Relaxed structures: BaH4P2O8

One point defect at a time was put into BaH4P2O8: H vacancy (site 2 of 2); P vacancy. The perfect cell has 60 atoms. Its lattice was held, and the atoms relaxed.

BaH4P2O8 (Pccn), relaxed in r2SCAN:
{"group": "Pccn", "cell": {"a": 7.803, "b": 10.312, "c": 8.57}, "sites": [["Ba", "4d", 0.25, 0.75, 0.0977], ["H", "8e", 0.086, 0.0816, 0.7015], ["H", "8e", 0.1797, 0.1148, 0.4503], ["O", "8e", 0.0313, 0.5722, 0.7502], ["O", "8e", 0.0805, 0.641, 0.3606], ["O", "8e", 0.096, 0.1471, 0.3718], ["O", "8e", 0.237, 0.0688, 0.1175], ["P", "8e", 0.0723, 0.0749, 0.2097]]}

BaH4P2O8 (Pccn), relaxed in PBEsol:
{"group": "Pccn", "cell": {"a": 7.64, "b": 10.549, "c": 8.541}, "sites": [["Ba", "4d", 0.25, 0.75, 0.1052], ["H", "8e", 0.0891, 0.0778, 0.7046], ["H", "8e", 0.1771, 0.1143, 0.4567], ["O", "8e", 0.0315, 0.5667, 0.7398], ["O", "8e", 0.0818, 0.6456, 0.3657], ["O", "8e", 0.0929, 0.146, 0.3718], ["O", "8e", 0.245, 0.0762, 0.1165], ["P", "8e", 0.0726, 0.0783, 0.2068]]}

BaH4P2O8 (Pccn), relaxed in r2SCAN+D3(BJ)-ATM:
{"group": "Pccn", "cell": {"a": 7.816, "b": 10.207, "c": 8.495}, "sites": [["Ba", "4d", 0.25, 0.75, 0.0969], ["H", "8e", 0.0831, 0.0824, 0.6996], ["H", "8e", 0.1802, 0.119, 0.4531], ["O", "8e", 0.0355, 0.5721, 0.7552], ["O", "8e", 0.0795, 0.6401, 0.3609], ["O", "8e", 0.097, 0.1514, 0.3731], ["O", "8e", 0.2384, 0.0704, 0.1182], ["P", "8e", 0.0741, 0.0761, 0.2114]]}
